Relaxed structures: CaCu2Al

One point defect at a time was put into CaCu2Al: Cu interstitial; H interstitial. The perfect cell has 32 atoms. Its lattice was held, and the atoms relaxed.

A neutral Cu interstitial in CaCu2Al (R-3m), 32-atom cell, relaxed in r2SCAN:
{"group": "R3m", "cell": {"a": 8.447, "c": 29.921}, "sites": [["Al", "3a", 0, 0, 0.2468], ["Al", "3a", 0, 0, 0.7674], ["Al", "9b", 0.0015, 0.5007, 0.7496], ["Al", "9b", 0.0024, 0.5012, 0.2513], ["Ca", "3a", 0, 0, 0.5026], ["Ca", "3a", 0, 0, 0.999], ["Ca", "9b", 0.0299, 0.515, 0.9984], ["Ca", "9b", 0.1708, 0.3416, 0.8327], ["Cu", "3a", 0, 0, 0.0936], ["Cu", "3a", 0, 0, 0.4063], ["Cu", "3a", 0, 0, 0.6043], ["Cu", "3a", 0, 0, 0.6889], ["Cu", "3a", 0, 0, 0.9043], ["Cu", "9b", 0.0002, 0.5001, 0.594], ["Cu", "9b", 0.001, 0.5005, 0.0956], ["Cu", "9b", 0.009, 0.5045, 0.4021], ["Cu", "9b", 0.1675, 0.335, 0.2369]]}

A neutral Cu interstitial in CaCu2Al (R-3m), 32-atom cell, relaxed in PBEsol:
{"group": "R3m", "cell": {"a": 8.411, "c": 29.493}, "sites": [["Al", "3a", 0, 0, 0.268], ["Al", "3a", 0, 0, 0.7448], ["Al", "9b", 0.0018, 0.5009, 0.2475], ["Al", "9b", 0.0024, 0.5012, 0.7493], ["Ca", "3a", 0, 0, 0.0005], ["Ca", "3a", 0, 0, 0.4965], ["Ca", "9b", 0.03, 0.515, 0.4964], ["Ca", "9b", 0.1721, 0.3441, 0.3307], ["Cu", "3a", 0, 0, 0.1025], ["Cu", "3a", 0, 0, 0.1883], ["Cu", "3a", 0, 0, 0.4006], ["Cu", "3a", 0, 0, 0.592], ["Cu", "3a", 0, 0, 0.9038], ["Cu", "9b", 0.0004, 0.5002, 0.0926], ["Cu", "9b", 0.0008, 0.5004, 0.5941], ["Cu", "9b", 0.0107, 0.5053, 0.8992], ["Cu", "9b", 0.1675, 0.3351, 0.7343]]}

A neutral H interstitial in CaCu2Al (R-3m), 32-atom cell, relaxed in r2SCAN:
{"group": "R3m", "cell": {"a": 8.447, "c": 29.921}, "sites": [["Al", "3a", 0, 0, 0.251], ["Al", "3a", 0, 0, 0.7514], ["Al", "9b", 0.1667, 0.3335, 0.0844], ["Al", "9b", 0.1668, 0.3336, 0.5825], ["Ca", "3a", 0, 0, 0.0006], ["Ca", "3a", 0, 0, 0.5033], ["Ca", "9b", 0.1668, 0.3336, 0.8344], ["Ca", "9b", 0.1721, 0.3442, 0.3344], ["Cu", "3a", 0, 0, 0.0965], ["Cu", "3a", 0, 0, 0.4073], ["Cu", "3a", 0, 0, 0.602], ["Cu", "3a", 0, 0, 0.9047], ["Cu", "9b", 0.0003, 0.5002, 0.5962], ["Cu", "9b", 0.0005, 0.5002, 0.9056], ["Cu", "9b", 0.1667, 0.3335, 0.4297], ["Cu", "9b", 0.1673, 0.3346, 0.7399], ["H", "3a", 0, 0, 0.6571]]}

A neutral H interstitial in CaCu2Al (R-3m), 32-atom cell, relaxed in PBEsol:
{"group": "R3m", "cell": {"a": 8.411, "c": 29.493}, "sites": [["Al", "3a", 0, 0, 0.2477], ["Al", "3a", 0, 0, 0.7487], ["Al", "9b", 0.0002, 0.5001, 0.7475], ["Al", "9b", 0.1668, 0.3336, 0.5826], ["Ca", "3a", 0, 0, 0.0011], ["Ca", "3a", 0, 0, 0.4988], ["Ca", "9b", 0.0005, 0.5002, 0.9989], ["Ca", "9b", 0.1707, 0.3414, 0.8323], ["Cu", "3a", 0, 0, 0.1006], ["Cu", "3a", 0, 0, 0.4023], ["Cu", "3a", 0, 0, 0.5953], ["Cu", "3a", 0, 0, 0.9043], ["Cu", "9b", 0.0002, 0.5001, 0.4029], ["Cu", "9b", 0.0003, 0.5001, 0.0949], ["Cu", "9b", 0.1669, 0.3338, 0.9284], ["Cu", "9b", 0.1675, 0.335, 0.2371], ["H", "3a", 0, 0, 0.157]]}
